Computed properties of CaAuH3 (R3m)

This crystal was derived from BaAuH3 (R3m) by replacing Ba by Ca.

Method
HSE06: hybrid DFT (VASP), gave the structure
r2SCAN: meta-GGA DFT (VASP), relaxed for itself
RPA@r2SCAN: random-phase approximation (VASP), at the HSE06 geometry

Computing times, on virtual CPUs of a shared Intel Xeon server
Method | k-points | One run
HSE06 (VASP) | 5×5×5 | 5.3 min on 2 CPUs
r2SCAN (VASP) | 6×6×6 | 41 s on 1 CPU
r2SCAN+rVV10 (VASP) | 6×6×6 | 60 s on 1 CPU
HSE12s (VASP) | 4×4×4 | 2.3 min on 4 CPUs
RPA@r2SCAN (VASP) | n/a | 19 min on 8 CPUs
One run is the wall time to compute the 5-atom cell from scratch, at fixed geometry with those k-points, plus any analysis of its bands, orbitals and charges, which differs between methods. Semilocal runs correct the energies, forces and stresses of HSE06 (VASP) and HSE12s (VASP) for a coarse k-mesh, and a single run's time leaves them out. The RPA's time for a cell covers about twenty starts of its program, on the primitive cell and several k-meshes, which count as one run.

A machine-learned potential finds that this structure, once disturbed, distorts and gains at least 24 meV per atom. The RPA's numerical error is about 5 meV per atom in a crystal with a clear gap and 15 in one without, or at times three times that, so it doesn't resolve smaller differences.

Structure
The crystal is trigonal (R3m). Its primitive cell in POSCAR format:
CaAuH3
1.0
2.6297 1.5183 2.6927
-2.6297 1.5183 2.6927
0 -3.0365 2.6927
H Ca Au
3 1 1
Direct
0.5912 0.0319 0.5912
0.5912 0.5912 0.0319
0.0319 0.5912 0.5912
0.9812 0.9812 0.9812
0.4171 0.4171 0.4171

Stability
At 0 K, PBEsol in the program Quantum ESPRESSO finds it unstable, with imaginary vibration at the zone centre (down to 194i cm⁻¹).

Properties
Property | Method and value
Band gap (eV) | HSE06 gives 1.02, r2SCAN gives 0.71
Formation energy (eV/atom) | HSE06 gives −0.290, r2SCAN gives −0.338, RPA@r2SCAN gives −0.231
Volume per atom (Å³) | HSE06 gives 12.90, r2SCAN gives 12.70
Harmonic-mean electron mass (m_e) | r2SCAN gives 0.331

In HSE06 the gap is indirect; the valence edge is mainly Au d, H s and Au p. Local-orbital LDA in the program SIESTA disagrees on the band gap, giving 0.00 eV. LDA in the program GPAW disagrees on the band gap, giving 0.00 eV. The machine-learned potential PET-OMAD-S has no result, as it relaxes the parent to another structure.